Relaxed structures: LaCuPdSb2

One point defect at a time was put into LaCuPdSb2: Sb vacancy (4-fold site); Cu-on-Sb antisite (4-fold site); B interstitial. The perfect cell has 40 atoms. Its lattice was held, and the atoms relaxed.

LaCuPdSb2 (P4/nmm), relaxed in r2SCAN:
{"group": "P4/nmm", "origin": 2, "cell": {"a": 4.642, "c": 10.4}, "sites": [["Cu", "2c", 0.25, 0.25, 0.6252], ["La", "2c", 0.25, 0.25, 0.2372], ["Pd", "2a", 0.25, 0.75, 0], ["Sb", "2b", 0.25, 0.75, 0.5], ["Sb", "2c", 0.25, 0.25, 0.8675]]}

LaCuPdSb2 (P4/nmm), relaxed in PBEsol:
{"group": "P4/nmm", "origin": 2, "cell": {"a": 4.59, "c": 10.297}, "sites": [["Cu", "2c", 0.25, 0.25, 0.6258], ["La", "2c", 0.25, 0.25, 0.2395], ["Pd", "2a", 0.25, 0.75, 0], ["Sb", "2b", 0.25, 0.75, 0.5], ["Sb", "2c", 0.25, 0.25, 0.8678]]}

LaCuPdSb2 (P4/nmm), relaxed in r2SCAN+D3(BJ):
{"group": "P4/nmm", "origin": 2, "cell": {"a": 4.61, "c": 10.334}, "sites": [["Cu", "2c", 0.25, 0.25, 0.6251], ["La", "2c", 0.25, 0.25, 0.2386], ["Pd", "2a", 0.25, 0.75, 0], ["Sb", "2b", 0.25, 0.75, 0.5], ["Sb", "2c", 0.25, 0.25, 0.867]]}

A neutral Sb vacancy (4-fold site) in LaCuPdSb2 (P4/nmm), 40-atom cell, relaxed in r2SCAN:
{"group": "I-4m2", "cell": {"a": 9.285, "c": 20.8}, "sites": [["Cu", "8i", 0, 0.2474, 0.6855], ["Cu", "8i", 0, 0.2481, 0.1912], ["La", "8i", 0, 0.2469, 0.8809], ["La", "8i", 0, 0.2524, 0.3791], ["Pd", "2a", 0, 0, 0], ["Pd", "2b", 0, 0, 0.5], ["Pd", "4f", 0, 0.5, 0.0032], ["Pd", "8g", 0.2484, 0.2484, 0], ["Sb", "2c", 0, 0.5, 0.25], ["Sb", "4e", 0, 0, 0.252], ["Sb", "8h", 0.2355, 0.2645, 0.75], ["Sb", "8i", 0, 0.2492, 0.0685], ["Sb", "8i", 0, 0.2524, 0.5655]]}

A neutral Sb vacancy (4-fold site) in LaCuPdSb2 (P4/nmm), 40-atom cell, relaxed in PBEsol:
{"group": "I-4m2", "cell": {"a": 9.18, "c": 20.593}, "sites": [["Cu", "8i", 0, 0.2478, 0.936], ["Cu", "8i", 0, 0.2523, 0.4408], ["La", "8i", 0, 0.2475, 0.6283], ["La", "8i", 0, 0.2529, 0.1298], ["Pd", "2c", 0, 0.5, 0.25], ["Pd", "2d", 0, 0.5, 0.75], ["Pd", "4e", 0, 0, 0.2527], ["Pd", "8h", 0.2484, 0.2516, 0.25], ["Sb", "2b", 0, 0, 0.5], ["Sb", "4f", 0, 0.5, 0.5027], ["Sb", "8g", 0.2374, 0.2374, 0], ["Sb", "8i", 0, 0.2479, 0.8156], ["Sb", "8i", 0, 0.2508, 0.3183]]}

A neutral Sb vacancy (4-fold site) in LaCuPdSb2 (P4/nmm), 40-atom cell, relaxed in r2SCAN+D3(BJ):
{"group": "I-4m2", "cell": {"a": 9.22, "c": 20.667}, "sites": [["Cu", "8i", 0, 0.2492, 0.9359], ["Cu", "8i", 0, 0.2523, 0.4413], ["La", "8i", 0, 0.2476, 0.6284], ["La", "8i", 0, 0.2524, 0.1299], ["Pd", "2c", 0, 0.5, 0.25], ["Pd", "2d", 0, 0.5, 0.75], ["Pd", "4e", 0, 0, 0.2533], ["Pd", "8h", 0.2484, 0.2516, 0.25], ["Sb", "2b", 0, 0, 0.5], ["Sb", "4f", 0, 0.5, 0.5026], ["Sb", "8g", 0.2359, 0.2359, 0], ["Sb", "8i", 0, 0.2475, 0.8158], ["Sb", "8i", 0, 0.251, 0.3188]]}

A neutral Cu-on-Sb antisite (4-fold site) in LaCuPdSb2 (P4/nmm), 40-atom cell, relaxed in r2SCAN:
{"group": "I-4m2", "cell": {"a": 9.285, "c": 20.8}, "sites": [["Cu", "2a", 0, 0, 0], ["Cu", "8i", 0, 0.2338, 0.9357], ["Cu", "8i", 0, 0.2532, 0.4415], ["La", "8i", 0, 0.2479, 0.6291], ["La", "8i", 0, 0.25, 0.1301], ["Pd", "2c", 0, 0.5, 0.25], ["Pd", "2d", 0, 0.5, 0.75], ["Pd", "4e", 0, 0, 0.254], ["Pd", "8h", 0.2481, 0.2519, 0.25], ["Sb", "2b", 0, 0, 0.5], ["Sb", "4f", 0, 0.5, 0.5051], ["Sb", "8g", 0.2357, 0.2357, 0], ["Sb", "8i", 0, 0.248, 0.815], ["Sb", "8i", 0, 0.2515, 0.3187]]}

A neutral Cu-on-Sb antisite (4-fold site) in LaCuPdSb2 (P4/nmm), 40-atom cell, relaxed in PBEsol:
{"group": "I-4m2", "cell": {"a": 9.18, "c": 20.593}, "sites": [["Cu", "2a", 0, 0, 0], ["Cu", "8i", 0, 0.2336, 0.936], ["Cu", "8i", 0, 0.2534, 0.4409], ["La", "8i", 0, 0.2477, 0.6285], ["La", "8i", 0, 0.2496, 0.1287], ["Pd", "2c", 0, 0.5, 0.25], ["Pd", "2d", 0, 0.5, 0.75], ["Pd", "4e", 0, 0, 0.2531], ["Pd", "8h", 0.2482, 0.2518, 0.25], ["Sb", "2b", 0, 0, 0.5], ["Sb", "4f", 0, 0.5, 0.5053], ["Sb", "8g", 0.2382, 0.2382, 0], ["Sb", "8i", 0, 0.2484, 0.8152], ["Sb", "8i", 0, 0.2514, 0.3183]]}

A neutral Cu-on-Sb antisite (4-fold site) in LaCuPdSb2 (P4/nmm), 40-atom cell, relaxed in r2SCAN+D3(BJ):
{"group": "I-4m2", "cell": {"a": 9.22, "c": 20.667}, "sites": [["Cu", "2a", 0, 0, 0], ["Cu", "8i", 0, 0.2338, 0.936], ["Cu", "8i", 0, 0.2533, 0.4414], ["La", "8i", 0, 0.2479, 0.6285], ["La", "8i", 0, 0.2499, 0.1293], ["Pd", "2c", 0, 0.5, 0.25], ["Pd", "2d", 0, 0.5, 0.75], ["Pd", "4e", 0, 0, 0.2537], ["Pd", "8h", 0.2482, 0.2518, 0.25], ["Sb", "2b", 0, 0, 0.5], ["Sb", "4f", 0, 0.5, 0.5051], ["Sb", "8g", 0.2367, 0.2367, 0], ["Sb", "8i", 0, 0.2481, 0.8154], ["Sb", "8i", 0, 0.2514, 0.3188]]}

A neutral B interstitial in LaCuPdSb2 (P4/nmm), 40-atom cell, relaxed in r2SCAN:
41
Lattice="0 9.2848 0 -9.2848 0 0 4.6424 4.6424 10.4001" pbc="T T T"
Pd -9.046 0.105 0.037
B -5.813 1.139 0.024
Pd -2.572 2.179 0.009
Pd -7.287 2.422 0.029
Pd -9.176 4.699 0.049
Pd -2.444 6.869 0
Pd -4.333 9.147 0.023
Pd -7.066 6.795 0.059
Sb -0.258 2.381 1.444
Sb -0.101 7.041 1.386
Sb -4.746 2.534 1.483
Sb -4.734 6.964 1.468
La -7.109 4.722 2.536
La -2.347 4.726 2.506
La -7.002 9.29 2.539
La -2.337 9.27 2.523
Cu 0.004 2.318 3.939
Cu -0.001 6.975 3.903
Cu -4.668 2.237 3.966
Cu -4.661 6.938 3.961
Sb -4.644 4.599 5.221
Sb 0.001 4.645 5.215
Sb 2.31 6.928 5.232
Sb -2.321 6.97 5.204
Sb -4.655 9.238 5.244
Sb -0.002 9.28 5.217
Sb -2.333 11.609 5.226
Sb 2.307 11.563 5.233
Cu 2.304 4.605 6.51
Cu -2.31 4.687 6.481
Cu 2.31 9.233 6.546
Cu -2.316 9.271 6.487
La -4.639 6.939 7.925
La 0.025 6.918 7.911
La -4.629 11.483 7.942
La 0.133 11.485 7.912
Sb -2.23 4.386 8.963
Sb 2.565 4.544 9.005
Sb -2.243 9.244 8.98
Sb 2.41 9.17 9.063
Pd 0.091 9.411 10.391

A neutral B interstitial in LaCuPdSb2 (P4/nmm), 40-atom cell, relaxed in r2SCAN+D3(BJ):
41
Lattice="0 9.2195 0 -9.2195 0 0 4.6098 4.6098 10.3336" pbc="T T T"
Pd -8.994 0.112 0.038
B -5.773 1.13 0.024
Pd -2.541 2.157 0.007
Pd -7.237 2.416 0.031
Pd -9.123 4.673 0.044
Pd -2.414 6.813 0.005
Pd -4.301 9.072 0.022
Pd -7.004 6.75 0.065
Sb -0.255 2.371 1.443
Sb -0.093 6.997 1.382
Sb -4.706 2.515 1.473
Sb -4.692 6.909 1.467
La -7.052 4.684 2.534
La -2.33 4.689 2.507
La -6.946 9.228 2.531
La -2.32 9.205 2.522
Cu -4.629 2.225 3.937
Cu 0.009 2.298 3.916
Cu -4.631 6.889 3.941
Cu -0.002 6.922 3.879
Sb -4.616 4.566 5.189
Sb -0.004 4.61 5.184
Sb -2.306 6.919 5.171
Sb 2.29 6.882 5.2
Sb -4.621 9.176 5.209
Sb 0.002 9.212 5.183
Sb -2.313 11.528 5.192
Sb 2.296 11.484 5.198
Cu -2.3 4.651 6.442
Cu -2.297 9.206 6.44
Cu 2.282 4.576 6.466
Cu 2.295 9.172 6.502
La 0.125 11.41 7.847
La -4.607 6.89 7.86
La 0.019 6.865 7.852
La -4.598 11.406 7.874
Sb -2.222 4.356 8.905
Sb 2.546 4.505 8.94
Sb -2.236 9.185 8.914
Sb 2.386 9.1 8.999
Pd 0.077 9.342 10.317
